Relaxed structures: V3WMn4

One point defect at a time was put into V3WMn4: Mn-on-V antisite (8-fold site); V vacancy (14-fold site); Mn-on-V antisite (14-fold site). The perfect cell has 32 atoms. Its lattice was held, and the atoms relaxed.

V3WMn4 (Pmmm), relaxed in PBEsol:
{"group": "Pmmm", "cell": {"a": 2.876, "b": 4.075, "c": 8.104}, "sites": [["Mn", "1f", 0.5, 0.5, 0], ["Mn", "1h", 0.5, 0.5, 0.5], ["Mn", "2s", 0.5, 0, 0.2443], ["V", "1a", 0, 0, 0], ["V", "2r", 0, 0.5, 0.2436], ["W", "1c", 0, 0, 0.5]]}

A neutral Mn-on-V antisite (8-fold site) in V3WMn4 (Pmmm), 32-atom cell, spin-polarized, relaxed in r2SCAN (doubtful):
{"group": "Fmmm", "cell": {"a": 8.192, "b": 11.567, "c": 16.305}, "sites": [["Mn", "4a", 0, 0, 0], ["Mn", "16k", 0.25, 0.1247, 0.25], ["Mn", "16m", 0, 0.1243, 0.3769], ["Mn", "16m", 0, 0.1278, 0.1246], ["Mn", "16o", 0.2444, 0.1271, 0.5], ["V", "4b", 0, 0, 0.5], ["V", "8h", 0, 0.2464, 0], ["V", "16j", 0.25, 0.25, 0.1235], ["V", "16n", 0.2462, 0, 0.1213], ["W", "8c", 0, 0.25, 0.25], ["W", "8i", 0, 0, 0.2505]]}

A neutral Mn-on-V antisite (8-fold site) in V3WMn4 (Pmmm), 32-atom cell, spin-polarized, relaxed in PBEsol:
{"group": "Fmmm", "cell": {"a": 8.15, "b": 11.503, "c": 16.208}, "sites": [["Mn", "4a", 0, 0, 0], ["Mn", "16k", 0.25, 0.1248, 0.25], ["Mn", "16m", 0, 0.1248, 0.3779], ["Mn", "16m", 0, 0.1265, 0.1235], ["Mn", "16o", 0.2479, 0.1263, 0.5], ["V", "4b", 0, 0, 0.5], ["V", "8h", 0, 0.2463, 0], ["V", "16j", 0.25, 0.25, 0.1218], ["V", "16n", 0.246, 0, 0.1199], ["W", "8c", 0, 0.25, 0.25], ["W", "8i", 0, 0, 0.2509]]}

A neutral V vacancy (14-fold site) in V3WMn4 (Pmmm), 32-atom cell, relaxed in r2SCAN:
{"group": "Fmm2", "cell": {"a": 8.192, "b": 11.567, "c": 16.305}, "sites": [["Mn", "8c", 0, 0.1238, 0.501], ["Mn", "8c", 0, 0.1243, 0.2494], ["Mn", "8c", 0, 0.1266, 0.0021], ["Mn", "8c", 0, 0.1269, 0.7486], ["Mn", "16e", 0.2453, 0.1258, 0.3724], ["Mn", "16e", 0.25, 0.1246, 0.1271], ["V", "4a", 0, 0, 0.1294], ["V", "4a", 0, 0, 0.372], ["V", "4a", 0, 0, 0.627], ["V", "8b", 0.25, 0.25, 0.2506], ["V", "8c", 0, 0.2458, 0.8721], ["V", "8c", 0, 0.2496, 0.6282], ["V", "8d", 0.2428, 0, 0.7532], ["W", "8b", 0.25, 0.25, 0.4992], ["W", "8d", 0.2438, 0, 0.9967]]}

A neutral V vacancy (14-fold site) in V3WMn4 (Pmmm), 32-atom cell, relaxed in PBEsol:
{"group": "Fmm2", "cell": {"a": 8.15, "b": 11.503, "c": 16.208}, "sites": [["Mn", "8c", 0, 0.1237, 0.5009], ["Mn", "8c", 0, 0.1243, 0.2495], ["Mn", "8c", 0, 0.1262, 0.0013], ["Mn", "8c", 0, 0.1262, 0.7493], ["Mn", "16e", 0.2469, 0.1252, 0.3718], ["Mn", "16e", 0.25, 0.1246, 0.1275], ["V", "4a", 0, 0, 0.1293], ["V", "4a", 0, 0, 0.3719], ["V", "4a", 0, 0, 0.6274], ["V", "8b", 0.25, 0.25, 0.2506], ["V", "8c", 0, 0.2459, 0.872], ["V", "8c", 0, 0.2497, 0.6282], ["V", "8d", 0.2431, 0, 0.7531], ["W", "8b", 0.25, 0.25, 0.4991], ["W", "8d", 0.2443, 0, 0.997]]}

A neutral Mn-on-V antisite (14-fold site) in V3WMn4 (Pmmm), 32-atom cell, spin-polarized, relaxed in r2SCAN (doubtful):
{"group": "Fmm2", "cell": {"a": 8.192, "b": 11.567, "c": 16.305}, "sites": [["Mn", "4a", 0, 0, 0.8755], ["Mn", "8c", 0, 0.1242, 0.5008], ["Mn", "8c", 0, 0.1246, 0.2493], ["Mn", "8c", 0, 0.1273, 0.7478], ["Mn", "8c", 0, 0.1276, 0.003], ["Mn", "16e", 0.2438, 0.1269, 0.3721], ["Mn", "16e", 0.2498, 0.1248, 0.6272], ["V", "4a", 0, 0, 0.1277], ["V", "4a", 0, 0, 0.3731], ["V", "4a", 0, 0, 0.6259], ["V", "8b", 0.25, 0.25, 0.2496], ["V", "8c", 0, 0.2459, 0.8732], ["V", "8c", 0, 0.2498, 0.6271], ["V", "8d", 0.2461, 0, 0.7517], ["W", "8b", 0.25, 0.25, 0.0001], ["W", "8d", 0.2462, 0, 0.9979]]}

A neutral Mn-on-V antisite (14-fold site) in V3WMn4 (Pmmm), 32-atom cell, spin-polarized, relaxed in PBEsol:
{"group": "Fmm2", "cell": {"a": 8.15, "b": 11.503, "c": 16.208}, "sites": [["Mn", "4a", 0, 0, 0.8736], ["Mn", "8c", 0, 0.1243, 0.5003], ["Mn", "8c", 0, 0.1249, 0.2496], ["Mn", "8c", 0, 0.1263, 0.7486], ["Mn", "8c", 0, 0.1269, 0.0024], ["Mn", "16e", 0.2462, 0.1265, 0.3716], ["Mn", "16e", 0.2499, 0.1247, 0.6276], ["V", "4a", 0, 0, 0.1293], ["V", "4a", 0, 0, 0.3718], ["V", "4a", 0, 0, 0.627], ["V", "8b", 0.25, 0.25, 0.2499], ["V", "8c", 0, 0.2456, 0.872], ["V", "8c", 0, 0.2498, 0.6282], ["V", "8d", 0.2458, 0, 0.7518], ["W", "8b", 0.25, 0.25, 0.4999], ["W", "8d", 0.2466, 0, 0.998]]}
